Trigonal CsKH6PbO6 from first principles

CsKH6PbO6 was derived from K2H6SnO6 (R-3) by replacing 50% of the K by Cs in an ordered pattern, then replacing Sn by Pb.

How was it computed?
Structure relaxed by r2SCAN in the program VASP. Also run on that structure: the hybrid HSE06@PBE (GPAW). Relaxed separately: PBE (Quantum ESPRESSO).

Computing times, on virtual CPUs of a shared server
Method | k-points | One run
r2SCAN (VASP) | 4×4×4 | not given
r2SCAN (GPAW) | 4×4×4 | 3.4 min on 4 CPUs
PBE (Quantum ESPRESSO) | 4×4×4 | not given
SCAN (GPAW) | 4×4×4 | 3.4 min on 4 CPUs
HSE06@PBE (GPAW) | 3×3×3 | 1.7 min on 4 CPUs
One run is the wall time to compute the 15-atom cell from scratch, at fixed geometry with those k-points, plus any analysis of its bands, orbitals and charges, which differs between methods.

Spin-orbit coupling is left out of the properties listed below, though the crystal holds Pb.

Where are the atoms?
The crystal is trigonal (R3). Its primitive cell in POSCAR format:
CsKH6PbO6
1.0
-3.4854 -2.0123 4.2909
3.4854 -2.0123 4.2909
0 4.0246 4.2909
H O Cs K Pb
6 6 1 1 1
Direct
0.8173 0.3506 0.2439
0.3506 0.2439 0.8173
0.2439 0.8173 0.3506
0.1831 0.6339 0.7659
0.6339 0.7659 0.1831
0.7659 0.1831 0.6339
0.8173 0.1763 0.3055
0.1763 0.3055 0.8173
0.3055 0.8173 0.1763
0.1971 0.8052 0.7035
0.8052 0.7035 0.1971
0.7035 0.1971 0.8052
0.2975 0.2975 0.2975
0.7049 0.7049 0.7049
0.9981 0.9981 0.9981

What does the calculation predict?
Band gap (eV): r2SCAN gives 2.66, HSE06@PBE gives 3.77, PBE gives 2.05
Formation energy (eV/atom): r2SCAN gives −1.261, PBE gives −1.147
Volume per atom (Å³): r2SCAN gives 12.04, PBE gives 12.73
Harmonic-mean electron mass (m_e): r2SCAN gives 0.511, PBE gives 0.535

In r2SCAN the valence edge is mainly O p; the conduction edge is mainly O p and Pb s.

What is known of its stability?
At 0 K, the machine-learned potential SevenNet-0 finds no imaginary vibration at the zone centre.